SnMoO5 (Pmc21)

SnMoO5 was derived from TiWO5 (Pmc21; itself made from Ta2O5 by substitution) by replacing Ti by Sn, then replacing W by Mo.

The geometry is from r2SCAN (our DFT code, 500 eV cutoff) under symmetry constraints. Single-point runs followed with the hybrid B3LYP (our DFT code). Values from PBEsol (our DFT code) follow a separate relaxation.

Computing times, on virtual CPUs of a shared Intel Xeon (Granite Rapids) server
Method | k-points | One run
r2SCAN (our DFT code) | 8×2×5 | 1.9 min on 2 CPUs
r2SCAN (VASP) | 8×2×5 | not given
PBEsol (our DFT code) | 8×2×5 | 2.2 min on 1 CPU
r2SCAN+SOC (our DFT code) | 8×2×5 | 96 s on 12 CPUs
B3LYP (our DFT code) | 5×1×3 | 1.9 min on 1 CPU
One run is the wall time to compute the 14-atom cell from scratch, at fixed geometry with those k-points, plus any analysis of its bands, orbitals and charges, which differs between methods.

Property | r2SCAN | B3LYP | PBEsol
Band gap (eV) | 1.69 | 3.05 | 1.24
Formation energy (eV/atom) | −1.715 | n/a | −1.620
Volume per atom (Å³) | 15.95 | n/a | 16.18
Mean static permittivity | n/a | n/a | 9.3
Bulk modulus (GPa) | n/a | n/a | 20
Harmonic-mean electron mass (m_e) | 1.770 | n/a | 1.415

In r2SCAN the gap is indirect; the valence edge is mainly O p; the conduction edge is mainly Mo d and O p. In VASP, r2SCAN gives a harmonic-mean electron mass of 2.072 m_e.

At 0 K, PBEsol finds no imaginary vibration at the zone centre, though the machine-learned potential PET-OMAD-S finds it unstable against strain.

The crystal is orthorhombic, Pmc21 (No. 26), with a = 3.406 Å, b = 12.017 Å, c = 5.455 Å. Its sites are O 2a (0, 0.1541, 0.845), 2a (0, 0.3539, 0.188), 2b (1/2, 0.0606, 0.386), 2b (1/2, 0.5106, 0.460), 2b (1/2, 0.7060, 0.061); Sn 2b (1/2, 0.0893, 0.738); Mo 2b (1/2, 0.3825, 0.321). Sn has 4 O at 1.95 to 1.97 Å; Mo has 4 O at 1.69 to 1.88 Å.